Relaxed structures: Cd3SSe2

In Cd3SSe2, every Cd atom was replaced by Zn or Hg. Each began in the structure of Cd3SSe2, and the atoms and the lattice relaxed within its symmetry.

Cd3SSe2 (Imm2), relaxed in r2SCAN:
{"group": "Imm2", "cell": {"a": 4.276, "b": 12.835, "c": 6.042}, "sites": [["Cd", "2a", 0, 0, 0.0141], ["Cd", "4d", 0, 0.3385, 0.9928], ["S", "2b", 0, 0.5, 0.7479], ["Se", "4d", 0, 0.1656, 0.7512]]}

Cd3SSe2 (Imm2), relaxed in r2SCAN+SOC:
{"group": "Imm2", "cell": {"a": 4.275, "b": 12.832, "c": 6.041}, "sites": [["Cd", "2a", 0, 0, 0.0141], ["Cd", "4d", 0, 0.3385, 0.9928], ["S", "2b", 0, 0.5, 0.7479], ["Se", "4d", 0, 0.1656, 0.7512]]}

Zn3SSe2 (Imm2), relaxed in r2SCAN:
{"group": "Imm2", "cell": {"a": 3.941, "b": 11.825, "c": 5.569}, "sites": [["S", "2b", 0, 0.5, 0.2516], ["Se", "4d", 0, 0.1656, 0.2491], ["Zn", "2a", 0, 0, 0.9846], ["Zn", "4d", 0, 0.3393, 0.0079]]}

Zn3SSe2 (Imm2), relaxed in r2SCAN+SOC:
{"group": "Imm2", "cell": {"a": 3.941, "b": 11.825, "c": 5.569}, "sites": [["S", "2b", 0, 0.5, 0.7484], ["Se", "4d", 0, 0.1656, 0.7509], ["Zn", "2a", 0, 0, 0.0154], ["Zn", "4d", 0, 0.3393, 0.9921]]}

Hg3SSe2 (Imm2), relaxed in r2SCAN:
{"group": "Imm2", "cell": {"a": 4.31, "b": 12.947, "c": 6.092}, "sites": [["Hg", "2a", 0, 0, 0.9873], ["Hg", "4d", 0, 0.3393, 0.0068], ["S", "2b", 0, 0.5, 0.2526], ["Se", "4d", 0, 0.1661, 0.2483]]}

Hg3SSe2 (Imm2), held on the lattice of Cd3SSe2, relaxed in r2SCAN:
{"group": "Imm2", "cell": {"a": 4.277, "b": 12.836, "c": 6.043}, "sites": [["Hg", "2a", 0, 0, 0.0131], ["Hg", "4d", 0, 0.3393, 0.9932], ["S", "2b", 0, 0.5, 0.747], ["Se", "4d", 0, 0.1661, 0.7518]]}

Hg3SSe2 (Imm2), held on the lattice of Cd3SSe2, relaxed in PBEsol:
{"group": "Imm2", "cell": {"a": 4.239, "b": 12.723, "c": 5.99}, "sites": [["Hg", "2a", 0, 0, 0.0136], ["Hg", "4d", 0, 0.3394, 0.9929], ["S", "2b", 0, 0.5, 0.7469], ["Se", "4d", 0, 0.1661, 0.7518]]}
